Relaxed structures: W2GeSi3

In W2GeSi3, every W atom was replaced by Ti, Mo or Ta. Each began in the structure of W2GeSi3, and the atoms and the lattice relaxed within its symmetry.

W2GeSi3 (Cm), relaxed in r2SCAN+SOC:
{"group": "Cm", "cell": {"a": 8.529, "b": 3.24, "c": 6.484, "beta": 112.31}, "sites": [["Ge", "2a", 0.3337, 0, 0.1656], ["Si", "2a", 0.1632, 0.5, 0.8264], ["Si", "2a", 0.1644, 0.5, 0.3376], ["Si", "2a", 0.3361, 0, 0.6695], ["W", "2a", 0.0003, 0, 0.9967], ["W", "2a", 0.0022, 0, 0.5041]]}

Ti2GeSi3 (Cm), relaxed in r2SCAN:
{"group": "Cm", "cell": {"a": 9.126, "b": 2.985, "c": 6.868, "beta": 112.07}, "sites": [["Ge", "2a", 0.3305, 0, 0.1642], ["Si", "2a", 0.1668, 0.5, 0.8268], ["Si", "2a", 0.1695, 0.5, 0.3418], ["Si", "2a", 0.3308, 0, 0.6665], ["Ti", "2a", 0.0002, 0, 0.5029], ["Ti", "2a", 0.0021, 0, 0.9978]]}

Ti2GeSi3 (Cm), relaxed in PBEsol:
{"group": "Cm", "cell": {"a": 9.089, "b": 2.974, "c": 6.842, "beta": 112.08}, "sites": [["Ge", "2a", 0.3314, 0, 0.1645], ["Si", "2a", 0.1658, 0.5, 0.8265], ["Si", "2a", 0.1683, 0.5, 0.3409], ["Si", "2a", 0.332, 0, 0.6672], ["Ti", "2a", 0.0002, 0, 0.5027], ["Ti", "2a", 0.0023, 0, 0.9981]]}

Ti2GeSi3 (Cm), relaxed in r2SCAN+SOC:
{"group": "Cm", "cell": {"a": 9.125, "b": 2.985, "c": 6.868, "beta": 112.08}, "sites": [["Ge", "2a", 0.3306, 0, 0.1641], ["Si", "2a", 0.1669, 0.5, 0.8268], ["Si", "2a", 0.1695, 0.5, 0.3419], ["Si", "2a", 0.3308, 0, 0.6665], ["Ti", "2a", 0.0002, 0, 0.5029], ["Ti", "2a", 0.0021, 0, 0.9978]]}

Mo2GeSi3 (Cm), relaxed in PBEsol:
{"group": "Cm", "cell": {"a": 8.536, "b": 3.217, "c": 6.439, "beta": 112.13}, "sites": [["Ge", "2a", 0.3339, 0, 0.1657], ["Mo", "2a", 0.0005, 0, 0.9971], ["Mo", "2a", 0.0021, 0, 0.5038], ["Si", "2a", 0.1628, 0.5, 0.8263], ["Si", "2a", 0.1643, 0.5, 0.3375], ["Si", "2a", 0.3364, 0, 0.6696]]}

Mo2GeSi3 (Cm), relaxed in r2SCAN+SOC:
{"group": "Cm", "cell": {"a": 8.541, "b": 3.231, "c": 6.468, "beta": 112.22}, "sites": [["Ge", "2a", 0.3341, 0, 0.1656], ["Mo", "2a", 0.0005, 0, 0.997], ["Mo", "2a", 0.0022, 0, 0.5038], ["Si", "2a", 0.1624, 0.5, 0.8257], ["Si", "2a", 0.1641, 0.5, 0.3378], ["Si", "2a", 0.3367, 0, 0.67]]}

Ta2GeSi3 (Cm), relaxed in PBEsol:
{"group": "Cm", "cell": {"a": 8.854, "b": 3.283, "c": 6.563, "beta": 111.74}, "sites": [["Ge", "2a", 0.3319, 0, 0.1656], ["Si", "2a", 0.166, 0.5, 0.828], ["Si", "2a", 0.1672, 0.5, 0.339], ["Si", "2a", 0.333, 0, 0.6668], ["Ta", "2a", 0.0009, 0, 0.5035], ["Ta", "2a", 0.001, 0, 0.9971]]}

Ta2GeSi3 (Cm), relaxed in r2SCAN+SOC:
{"group": "Cm", "cell": {"a": 8.856, "b": 3.297, "c": 6.592, "beta": 111.83}, "sites": [["Ge", "2a", 0.3319, 0, 0.1656], ["Si", "2a", 0.1658, 0.5, 0.8275], ["Si", "2a", 0.1673, 0.5, 0.3394], ["Si", "2a", 0.3331, 0, 0.6669], ["Ta", "2a", 0.001, 0, 0.997], ["Ta", "2a", 0.001, 0, 0.5037]]}

Ta2GeSi3 (Cm), held on the lattice of W2GeSi3, relaxed in r2SCAN:
{"group": "Cm", "cell": {"a": 8.532, "b": 3.24, "c": 6.484, "beta": 112.31}, "sites": [["Ge", "2a", 0.3319, 0, 0.1656], ["Si", "2a", 0.1664, 0.5, 0.8279], ["Si", "2a", 0.1678, 0.5, 0.3394], ["Si", "2a", 0.3326, 0, 0.6667], ["Ta", "2a", 0.0006, 0, 0.5032], ["Ta", "2a", 0.0006, 0, 0.9972]]}

Ta2GeSi3 (Cm), held on the lattice of W2GeSi3, relaxed in PBEsol:
{"group": "Cm", "cell": {"a": 8.536, "b": 3.229, "c": 6.462, "beta": 112.22}, "sites": [["Ge", "2a", 0.3319, 0, 0.1656], ["Si", "2a", 0.1666, 0.5, 0.8283], ["Si", "2a", 0.1678, 0.5, 0.339], ["Si", "2a", 0.3325, 0, 0.6667], ["Ta", "2a", 0.0006, 0, 0.5031], ["Ta", "2a", 0.0006, 0, 0.9973]]}

Ta2GeSi3 (Cm), held on the lattice of W2GeSi3, relaxed in r2SCAN+SOC:
{"group": "Cm", "cell": {"a": 8.529, "b": 3.24, "c": 6.484, "beta": 112.31}, "sites": [["Ge", "2a", 0.332, 0, 0.1656], ["Si", "2a", 0.1664, 0.5, 0.8279], ["Si", "2a", 0.1678, 0.5, 0.3394], ["Si", "2a", 0.3326, 0, 0.6667], ["Ta", "2a", 0.0006, 0, 0.5032], ["Ta", "2a", 0.0006, 0, 0.9971]]}
